TiV3C3Sn (P3m1)

TiV3C3Sn was built from GeSi3C3Sn (P3m1; itself made from SiC by substitution) by replacing Ge by Ti, then replacing Si by V.

Method
We optimised the atoms and lattice with plane-wave PBE, keeping the symmetry. We then ran r2SCAN on the result. For comparison we relaxed it with the machine-learned potential PET-OMat-S.

Computing times, on virtual CPUs of a shared Intel Xeon (Granite Rapids) server
Method | k-points | One run
PBE | 13×13×3 | 2.2 min on 2 CPUs
r2SCAN | 13×13×3 | 6.4 min on 1 CPU
PET-OMat-S | n/a | under 1 s on 1 CPU
One run is the wall time to compute the 8-atom cell from scratch, at fixed geometry with those k-points, plus any analysis of its bands, orbitals and charges, which differs between methods.

A machine-learned potential finds that this structure, once disturbed, distorts and gains at least 265 meV per atom. The density of states is a broadened average over interpolated bands, and can be 20% or more from the value at the Fermi level itself. The formation energy's elemental references include diamond-cubic C. Bulk TiV3C3Sn was computed with parallel spins. At its relaxed geometry under PBE, the lower of two antiparallel starts ends about 25 meV per magnetic atom lower, so the moment, gap and stability given are not the ground state's.

Properties
Method | Formation energy (eV/atom) | Spin moment per atom (μB) | Volume per atom (Å³) | Density of states at E_F (states/eV per atom)
PBE | 0.494 | 0.24 | 14.15 | 0.82
PET-OMat-S | 0.471 | n/a | 14.08 | n/a
r2SCAN | n/a | 0.28 | n/a | 0.53

It has no band gap in PBE, and the states at the Fermi level are mainly V d.

Stability
At 0 K, PET-OMat-S finds it unstable, with imaginary vibration at the zone centre (down to 90i cm⁻¹). In PBE it is unstable against its elements.

Structure
The crystal is trigonal, P3m1 (No. 156), with a = 3.360 Å, c = 11.585 Å. Its sites are C 1c (2/3, 1/3, 0.7324), 1b (1/3, 2/3, 0.2279), 1a (0, 0, 0.4592); V 1c (2/3, 1/3, 0.9020), 1b (1/3, 2/3, 0.4216), 1a (0, 0, 0.2802); Ti 1a (0, 0, 0.0727); Sn 1a (0, 0, 0.6560).